Relaxed structures: TaWSSe3

The amount of Nb in TaWSSe3 was varied, by putting it in place of one W atom in cells of 54 and 24 atoms. In each cell the atoms and the lattice relaxed.

Nb substituting for W in TaWSSe3 (P3m1), 11.1% Nb, relaxed in PBE+D3(BJ) (VASP):
{"group": "R3m", "cell": {"a": 9.986, "c": 37.517}, "sites": [["Nb", "3a", 0, 0, 0.364], ["S", "9b", 0.1053, 0.5526, 0.0704], ["S", "9b", 0.1108, 0.2217, 0.7367], ["S", "9b", 0.1109, 0.5554, 0.7365], ["Se", "3a", 0, 0, 0.1478], ["Se", "3a", 0, 0, 0.2394], ["Se", "3a", 0, 0, 0.4813], ["Se", "3a", 0, 0, 0.5727], ["Se", "3a", 0, 0, 0.8146], ["Se", "3a", 0, 0, 0.906], ["Se", "9b", 0.1079, 0.5539, 0.9852], ["Se", "9b", 0.1108, 0.5554, 0.6522], ["Se", "9b", 0.111, 0.222, 0.652], ["Se", "18c", 0.0001, 0.3334, 0.1479], ["Se", "18c", 0.0001, 0.3334, 0.9061], ["Ta", "9b", 0.111, 0.5555, 0.5269], ["Ta", "9b", 0.111, 0.5555, 0.1937], ["Ta", "9b", 0.111, 0.222, 0.1936], ["W", "3a", 0, 0, 0.0302], ["W", "3a", 0, 0, 0.6968], ["W", "18c", 0.0004, 0.3323, 0.6969]]}

Nb substituting for W in TaWSSe3 (P3m1), 25% Nb, relaxed in PBE+D3(BJ) (VASP):
{"group": "P3m1", "cell": {"a": 6.683, "c": 12.476}, "sites": [["Nb", "1a", 0, 0, 0.7588], ["S", "1b", "1/3", "2/3", 0.8756], ["S", "3d", 0.3398, 0.1699, 0.8777], ["Se", "1a", 0, 0, 0.1104], ["Se", "1a", 0, 0, 0.3846], ["Se", "1b", "1/3", "2/3", 0.6241], ["Se", "3d", 0.0002, 0.5001, 0.3845], ["Se", "3d", 0.3371, 0.1685, 0.6223], ["Se", "3d", 0.5, 0.0001, 0.11], ["Ta", "1b", "1/3", "2/3", 0.2472], ["Ta", "3d", 0.3333, 0.1666, 0.2475], ["W", "3d", 0.501, 0.002, 0.7578]]}

Nb substituting for W in TaWSSe3 (P3m1), 25% Nb, relaxed in r2SCAN+rVV10 (VASP):
{"group": "P3m1", "cell": {"a": 6.747, "c": 12.819}, "sites": [["Nb", "1a", 0, 0, 0.759], ["S", "1b", "1/3", "2/3", 0.8716], ["S", "3d", 0.3404, 0.1702, 0.8736], ["Se", "1a", 0, 0, 0.1153], ["Se", "1a", 0, 0, 0.3786], ["Se", "1b", "1/3", "2/3", 0.6295], ["Se", "3d", 0.0001, 0.5, 0.1149], ["Se", "3d", 0.0002, 0.5001, 0.3787], ["Se", "3d", 0.3377, 0.1689, 0.6276], ["Ta", "1b", "1/3", "2/3", 0.2467], ["Ta", "3d", 0.3336, 0.1668, 0.2469], ["W", "3d", 0.501, 0.0021, 0.758]]}
